Magnetic moments of Mn3Fe2O6 (P1)

The starting structure is that of Mn3B2O6 (Pnnm), with B replaced by Fe.

Method
VASP relaxed the atoms and the lattice in PBE+U, with PBE PAW potentials (O, Mn_pv, Fe_pv), a 520 eV cutoff, Gaussian smearing of 0.05 eV, U = 3.9 eV on Mn d, U = 5.3 eV on Fe d and 4×4×3 k-points along the computed cell's own vectors. r2SCAN was run once at that geometry, with no U, from the same starting spins. The spins are collinear and spin–orbit coupling is left out, so no moment has an orbital part. An atom's moment is the part within a sphere round it, so the atoms' moments needn't add up to the cell's. In a test, such moments on V to Ni lay typically 0.2 to 0.4 μB from measured ordered moments. In a test, a search of spin orders like the one below ended with antiparallel spins for three in four known antiferromagnets, and with parallel ones for seven in eight ferromagnets.

Computing times, on virtual CPUs of a shared Intel Xeon server
Method | k-points | Work | Runs | Total CPU time
PBE+U (VASP) | 4×4×3 | 1 cell of 22 atoms, relaxed | 51 | 58 h
r2SCAN (VASP) | 4×4×3 | 1 cell of 22 atoms, fixed geometry | 1 | 1.7 h
A total includes any relaxation, mostly from another method's geometry, and further runs for band edges, spin states, other properties or references, whose cells and meshes can differ.

A machine-learned potential finds that the relaxed structure, once disturbed, distorts and gains about 46 meV per atom or more. The PBE+U formation energy is against the pure elements, each relaxed by the same method but with no U on Mn or Fe. It includes the fitted corrections of Wang et al. (2021) that the Materials Project uses: −0.687 eV for each O, −1.668 eV for each Mn and −2.256 eV for each Fe. In a test on known compounds, such values lay typically 0.05 eV per atom from measured enthalpies, and over 0.18 in one case of ten. It doesn't show whether the crystal is stable against other compounds.

Results
Net spin moment of the 22-atom cell: PBE+U gives 0.00 μB, r2SCAN gives 0.09 μB
Formation energy: PBE+U gives −1.747 eV/atom
Volume: PBE+U gives 11.66 Å³ per atom

In PBE+U the state given has antiparallel spins that cancel, and a gap at the computed k-points. Its spins started with sizes of 5 μB on Mn and 5 μB on Fe. The crystal was first relaxed from a start with parallel spins, and two other patterns of signs were then tried at that geometry. The lower lay 21 meV per atom of Fe or Mn below the first state, so it was relaxed in its turn and is the one given. The first had parallel spins, with a net moment of 42.00 μB for this cell. An order that wasn't tried may lie lower. The relaxation kept the symmetry of the atoms and their starting spins. Any distortions of under 0.02 Å were then averaged out. The crystal started in the space group Pnnm and ended in P1. That change may belong to this one state at 0 K, and need not be seen in a sample.

Structure
The crystal is triclinic, P1 (No. 1), with a = 5.234 Å, b = 6.028 Å, c = 8.221 Å, α = 82.2°, β = 87.8°, γ = 87.2°. These and the sites are of the conventional cell, and the computed one has 22 atoms.

Element | Site | Position | Spin moment in PBE+U (μB) | Spin moment in r2SCAN (μB)
O | 1a | 0.8406, 0.1686, 0.4896 | −0.02 | −0.03
O | 1a | 0.3130, 0.3699, 0.0193 | −0.08 | −0.02
O | 1a | 0.7261, 0.5761, 0.9754 | −0.08 | −0.05
O | 1a | 0.1627, 0.8358, 0.5142 | −0.02 | −0.05
O | 1a | 0.6758, 0.6821, 0.6377 | −0.01 | 0.00
O | 1a | 0.1799, 0.8577, 0.8668 | −0.01 | −0.02
O | 1a | 0.7826, 0.6094, 0.2892 | −0.07 | −0.09
O | 1a | 0.3269, 0.3229, 0.3638 | −0.07 | −0.08
O | 1a | 0.2982, 0.8752, 0.2065 | −0.02 | −0.09
O | 1a | 0.8275, 0.1170, 0.1338 | 0.03 | 0.03
O | 1a | 0.2141, 0.3915, 0.7104 | −0.03 | 0.01
O | 1a | 0.7033, 0.1238, 0.7938 | −0.02 | −0.02
Mn | 1a | 0.0021, 0.5021, 0.4973 | 4.57 | 4.45
Mn | 1a | 0.5540, 0.4298, 0.1792 | 3.93 | 3.81
Mn | 1a | 0.9454, 0.9409, 0.6824 | 3.82 | 3.70
Mn | 1a | 0.4779, 0.0233, 0.9968 | −4.55 | −4.41
Mn | 1a | 0.0619, 0.0620, 0.3209 | −3.92 | −3.77
Mn | 1a | 0.4520, 0.5638, 0.8226 | 3.93 | 3.85
Fe | 1a | 0.9756, 0.2892, 0.9156 | 3.70 | 3.61
Fe | 1a | 0.5091, 0.7637, 0.4191 | −3.71 | −3.60
Fe | 1a | 0.9804, 0.7626, 0.0823 | −3.74 | −3.68
Fe | 1a | 0.4909, 0.2327, 0.5834 | −3.69 | −3.57